Relaxed structures: Ga2SeS

Sheets with different numbers of (0001) layers were taken from layered Ga2SeS, stacked as in the bulk. Each sheet stands free in vacuum, and its atoms and in-plane lattice relaxed.

A sheet of Ga2SeS (P63mc), 4 layers, relaxed in r2SCAN+D3(BJ) (VASP):
16
Lattice="3.6644 0 0 -1.8322 3.1735 0 0 0 41.2375" pbc="T T F"
S 1.832 1.058 6.388
Ga 0 2.116 7.421
Ga 0 2.116 9.855
Se 1.832 1.058 11.053
S 0 2.116 14.332
Ga 1.832 1.058 15.363
Ga 1.832 1.058 17.796
Se 0 2.116 18.994
S 1.832 1.058 22.251
Ga 0 2.116 23.281
Ga 0 2.116 25.713
Se 1.832 1.058 26.911
S 0 2.116 30.178
Ga 1.832 1.058 31.21
Ga 1.832 1.058 33.644
Se 0 2.116 34.843

A sheet of Ga2SeS (P63mc), 4 layers, relaxed in PBE+D3(BJ) (VASP):
16
Lattice="3.6801 0 0 -1.8401 3.1871 0 0 0 41.2375" pbc="T T F"
S 1.84 1.062 6.5
Ga 0 2.125 7.551
Ga 0 2.125 9.997
Se 1.84 1.062 11.219
S 0 2.125 14.349
Ga 1.84 1.062 15.396
Ga 1.84 1.062 17.84
Se 0 2.125 19.06
S 1.84 1.062 22.18
Ga 0 2.125 23.227
Ga 0 2.125 25.671
Se 1.84 1.062 26.892
S 0 2.125 30.022
Ga 1.84 1.062 31.07
Ga 1.84 1.062 33.517
Se 0 2.125 34.742
